Relaxed structures: Ga2NP

In Ga2NP, every Ga atom was replaced by B, Al or In. Each began in the structure of Ga2NP, and the atoms and the lattice relaxed within its symmetry.

In2NP (R3m), relaxed in PBEsol (Quantum ESPRESSO):
{"group": "R3m", "cell": {"a": 3.812, "c": 19.134}, "sites": [["In", "3a", 0, 0, 0.0127], ["In", "3a", 0, 0, 0.4895], ["N", "3a", 0, 0, 0.1255], ["P", "3a", 0, 0, 0.6223]]}

Al2NP (R3m), held on the lattice of Ga2NP, relaxed in PBEsol (Quantum ESPRESSO):
{"group": "R3m", "cell": {"a": 3.51, "c": 17.486}, "sites": [["Al", "3a", 0, 0, 0.5124], ["Al", "3a", 0, 0, 0.9849], ["N", "3a", 0, 0, 0.8756], ["P", "3a", 0, 0, 0.3771]]}
